Co3Fe3Cu2 (Cmmm)

Co3Fe3Cu2 was modelled from Ni3Cu5 (Cmmm) by replacing 60% of the Cu by Fe in an ordered pattern, then replacing Ni by Co.

r2SCAN: meta-GGA DFT, gave the structure
PBEsol: plane-wave DFT, relaxed for itself
PET-OMat-S: machine-learned potential, relaxed for itself

Computing times, on virtual CPUs of a shared AMD EPYC server
Method | k-points | One run
r2SCAN | 8×8×11 | 2.4 min on 2 CPUs
PBEsol | 8×8×11 | 2.3 min on 1 CPU
r2SCAN (second run) | 8×8×11 | 1.8 min on 1 CPU
HSE06 | 7×7×9 | 55 s on 16 CPUs
HSE12s | 7×7×9 | 73 s on 16 CPUs
PET-OMat-S | n/a | under 1 s on 1 CPU
PBEsol+DMFT (w2dynamics) | 10×8×8 | not given
One run is the wall time to compute the 8-atom cell from scratch, at fixed geometry with those k-points, plus any analysis of its bands, orbitals and charges, which differs between methods. DMFT's k-points and times are for primitive cells, which can have fewer atoms, and one run covers its bands and all the iterations of its loop.

r2SCAN tends to overstate a metal's moments. The density of states is a broadened average over interpolated bands, and can be 20% or more from the value at the Fermi level itself. Bulk Co3Fe3Cu2 was computed with parallel spins. At its relaxed geometry under PBEsol, the lower of two antiparallel starts ends about 95 meV per magnetic atom higher, and no other order was tried.

The crystal is orthorhombic (Cmmm). Its primitive cell in extended XYZ format, in Å:
8
Lattice="3.442 -3.6482 0 3.442 3.6482 0 0 0 3.6339" pbc="T T T"
Co 0 0 0
Co 1.751 0 1.817
Co 5.133 0 1.817
Fe 3.442 0 0
Fe 3.442 -1.885 1.817
Fe 3.442 1.885 1.817
Cu 1.721 1.824 0
Cu 1.721 -1.824 0

Property | r2SCAN | PBEsol | PET-OMat-S
Formation energy (eV/atom) | 0.019 | 0.089 | 0.072
Spin moment per atom (μB) | 1.76 | 1.57 | n/a
Volume per atom (Å³) | 11.41 | 10.93 | 11.41
Bulk modulus (GPa) | n/a | n/a | 166
Density of states at E_F (states/eV per atom) | 0.57 | 0.75 | n/a
Highest phonon at Γ (cm⁻¹) | n/a | 297 | 279

It has no band gap in r2SCAN, and the states at the Fermi level are mainly Fe d and Co d. Dynamical mean-field theory (PBEsol+DMFT in w2dynamics; U = 7.3 eV and J = 0.88 eV on Co d; U = 9.4 eV and J = 0.98 eV on Cu d; U = 6.6 eV and J = 0.82 eV on Fe d) describes the paramagnet at 600 K. Such results depend on U and J. The paramagnet is a bad metal, in which d electrons of Fe scatter too strongly to form quasiparticles, so it has no mass enhancement. It has unscreened d moments of up to 2.3 μB.

At 0 K, PBEsol finds no imaginary vibration at the zone centre.